Relaxed structures: MgHg3SeTe3

In MgHg3SeTe3, a fraction x of the Se atoms was replaced by S. Every composition used one cell of 16 atoms with 2 of these sites, and the atoms and the lattice relaxed.

MgHg3SeTe3 (Cm), relaxed in r2SCAN (VASP):
{"group": "Cm", "cell": {"a": 7.875, "b": 4.557, "c": 15.058, "beta": 100.12}, "sites": [["Hg", "2a", 0.0049, 0, 0.0141], ["Hg", "2a", 0.2514, 0, 0.7535], ["Hg", "2a", 0.4982, 0, 0.4938], ["Mg", "2a", 0.2446, 0.5, 0.2355], ["Se", "2a", 0.0653, 0, 0.1972], ["Te", "2a", 0.0618, 0.5, 0.6852], ["Te", "2a", 0.3086, 0.5, 0.4253], ["Te", "2a", 0.3152, 0, 0.9454]]}

MgHg3SeTe3 (Cm), relaxed in PBEsol (VASP):
{"group": "Cm", "cell": {"a": 7.827, "b": 4.533, "c": 14.911, "beta": 100.22}, "sites": [["Hg", "2a", 0.0046, 0, 0.0139], ["Hg", "2a", 0.2512, 0, 0.7534], ["Hg", "2a", 0.4984, 0, 0.494], ["Mg", "2a", 0.2445, 0.5, 0.2347], ["Se", "2a", 0.0654, 0, 0.197], ["Te", "2a", 0.0618, 0.5, 0.6855], ["Te", "2a", 0.3091, 0.5, 0.4262], ["Te", "2a", 0.315, 0, 0.9453]]}

MgHg3SeTe3 (Cm), relaxed in SG4 (VASP):
{"group": "Cm", "cell": {"a": 7.82, "b": 4.531, "c": 14.895, "beta": 100.23}, "sites": [["Hg", "2a", 0.0016, 0.5, 0.5063], ["Hg", "2a", 0.2489, 0.5, 0.2465], ["Hg", "2a", 0.4954, 0.5, 0.9857], ["Mg", "2a", 0.2556, 0, 0.7655], ["Se", "2a", 0.4345, 0.5, 0.8027], ["Te", "2a", 0.1849, 0.5, 0.0545], ["Te", "2a", 0.191, 0, 0.5742], ["Te", "2a", 0.4382, 0, 0.3146]]}

Mg2Hg6SeSTe6 (Pm), relaxed in PBEsol (VASP):
{"group": "Pm", "cell": {"a": 7.785, "b": 4.505, "c": 14.848, "beta": 100.2}, "sites": [["Hg", "1a", 0.0064, 0, 0.0183], ["Hg", "1a", 0.2532, 0, 0.7548], ["Hg", "1a", 0.4973, 0, 0.4905], ["Hg", "1b", 0.506, 0.5, 0.0174], ["Hg", "1b", 0.7504, 0.5, 0.7545], ["Hg", "1b", 0.998, 0.5, 0.4953], ["Mg", "1a", 0.7557, 0, 0.2318], ["Mg", "1b", 0.2311, 0.5, 0.2306], ["S", "1a", 0.0654, 0, 0.196], ["Se", "1b", 0.566, 0.5, 0.1998], ["Te", "1a", 0.3154, 0, 0.947], ["Te", "1a", 0.5613, 0, 0.6836], ["Te", "1a", 0.8103, 0, 0.4241], ["Te", "1b", 0.0621, 0.5, 0.6865], ["Te", "1b", 0.3051, 0.5, 0.4227], ["Te", "1b", 0.8161, 0.5, 0.9473]]}

Mg2Hg6SeSTe6 (Pm), relaxed in SG4 (VASP):
{"group": "Pm", "cell": {"a": 7.776, "b": 4.5, "c": 14.833, "beta": 100.2}, "sites": [["Hg", "1a", 0.0067, 0, 0.0186], ["Hg", "1a", 0.2536, 0, 0.7549], ["Hg", "1a", 0.4973, 0, 0.4899], ["Hg", "1b", 0.5061, 0.5, 0.0181], ["Hg", "1b", 0.7501, 0.5, 0.7547], ["Hg", "1b", 0.9979, 0.5, 0.4954], ["Mg", "1a", 0.7559, 0, 0.2313], ["Mg", "1b", 0.2305, 0.5, 0.2303], ["S", "1a", 0.0656, 0, 0.1961], ["Se", "1b", 0.5661, 0.5, 0.2004], ["Te", "1a", 0.3157, 0, 0.9472], ["Te", "1a", 0.5613, 0, 0.6832], ["Te", "1a", 0.8105, 0, 0.4236], ["Te", "1b", 0.0621, 0.5, 0.6865], ["Te", "1b", 0.3047, 0.5, 0.4223], ["Te", "1b", 0.816, 0.5, 0.9475]]}

MgHg3STe3 (Cm), relaxed in r2SCAN (VASP):
{"group": "Cm", "cell": {"a": 7.782, "b": 4.502, "c": 14.964, "beta": 100.06}, "sites": [["Hg", "2a", 0.0025, 0.5, 0.5078], ["Hg", "2a", 0.2477, 0.5, 0.2441], ["Hg", "2a", 0.4925, 0.5, 0.9788], ["Mg", "2a", 0.2574, 0, 0.7702], ["S", "2a", 0.4348, 0.5, 0.8025], ["Te", "2a", 0.1836, 0.5, 0.0515], ["Te", "2a", 0.1932, 0, 0.5794], ["Te", "2a", 0.4384, 0, 0.3157]]}

MgHg3STe3 (Cm), relaxed in PBEsol (VASP):
{"group": "Cm", "cell": {"a": 7.733, "b": 4.48, "c": 14.807, "beta": 100.18}, "sites": [["Hg", "2a", 0.0025, 0.5, 0.5078], ["Hg", "2a", 0.2479, 0.5, 0.2441], ["Hg", "2a", 0.4928, 0.5, 0.9785], ["Mg", "2a", 0.2575, 0, 0.7717], ["S", "2a", 0.4342, 0.5, 0.8021], ["Te", "2a", 0.1838, 0.5, 0.0513], ["Te", "2a", 0.1929, 0, 0.579], ["Te", "2a", 0.4384, 0, 0.3155]]}

MgHg3STe3 (Cm), relaxed in SG4 (VASP):
{"group": "Cm", "cell": {"a": 7.722, "b": 4.475, "c": 14.796, "beta": 100.18}, "sites": [["Hg", "2a", 0.0074, 0, 0.022], ["Hg", "2a", 0.2522, 0, 0.7561], ["Hg", "2a", 0.4974, 0, 0.492], ["Mg", "2a", 0.2423, 0.5, 0.2279], ["S", "2a", 0.0659, 0, 0.1982], ["Te", "2a", 0.0616, 0.5, 0.6843], ["Te", "2a", 0.3069, 0.5, 0.4205], ["Te", "2a", 0.3163, 0, 0.9488]]}
